Relaxed structures: Co5Ge3

One point defect at a time was put into Co5Ge3: Ge-on-Co antisite (next to 7 Co and 6 Ge); Co-on-Ge antisite (10-fold site). The perfect cell has 32 atoms. Its lattice was held, and the atoms relaxed.

Co5Ge3 (Cmmm), spin-polarized, relaxed in PBEsol:
{"group": "Cmmm", "cell": {"a": 6.469, "b": 7.505, "c": 3.687}, "sites": [["Co", "2a", 0, 0, 0], ["Co", "4e", 0.25, 0.25, 0], ["Co", "4h", 0.2131, 0.5, 0.5], ["Ge", "2b", 0, 0.5, 0], ["Ge", "4j", 0, 0.2074, 0.5]]}

A neutral Ge-on-Co antisite (next to 7 Co and 6 Ge) in Co5Ge3 (Cmmm), 32-atom cell, spin-polarized, relaxed in PBEsol:
{"group": "Fmm2", "cell": {"a": 7.373, "b": 15.01, "c": 12.938}, "sites": [["Co", "4a", 0, 0, 0.1133], ["Co", "4a", 0, 0, 0.3991], ["Co", "4a", 0, 0, 0.6093], ["Co", "8b", 0.25, 0.25, 0.4983], ["Co", "8c", 0, 0.2491, 0.3537], ["Co", "8c", 0, 0.2496, 0.6442], ["Co", "8d", 0.2442, 0, 0.7492], ["Co", "16e", 0.2365, 0.1201, 0.881], ["Co", "16e", 0.2434, 0.1253, 0.1219], ["Ge", "4a", 0, 0, 0.8744], ["Ge", "8b", 0.25, 0.25, 0.2509], ["Ge", "8c", 0, 0.1028, 0.2549], ["Ge", "8c", 0, 0.1138, 0.735], ["Ge", "8c", 0, 0.1471, 0.4976], ["Ge", "8c", 0, 0.1526, 0.0031], ["Ge", "8d", 0.2486, 0, 0.5092]]}

A neutral Co-on-Ge antisite (10-fold site) in Co5Ge3 (Cmmm), 32-atom cell, spin-polarized, relaxed in PBEsol:
{"group": "Fmm2", "cell": {"a": 7.373, "b": 12.938, "c": 15.01}, "sites": [["Co", "4a", 0, 0, 0.1389], ["Co", "8b", 0.25, 0.25, 0.4944], ["Co", "8c", 0, 0.1054, 0.5016], ["Co", "8c", 0, 0.11, 0.9987], ["Co", "8c", 0, 0.1399, 0.2474], ["Co", "8c", 0, 0.1433, 0.7517], ["Co", "8d", 0.2429, 0, 0.2423], ["Co", "16e", 0.2478, 0.1328, 0.1267], ["Co", "16e", 0.2496, 0.1165, 0.3762], ["Ge", "4a", 0, 0, 0.3536], ["Ge", "4a", 0, 0, 0.6453], ["Ge", "4a", 0, 0, 0.8534], ["Ge", "8b", 0.25, 0.25, 0.2553], ["Ge", "8c", 0, 0.2479, 0.3943], ["Ge", "8c", 0, 0.2493, 0.103], ["Ge", "8d", 0.2444, 0, 0.0098]]}
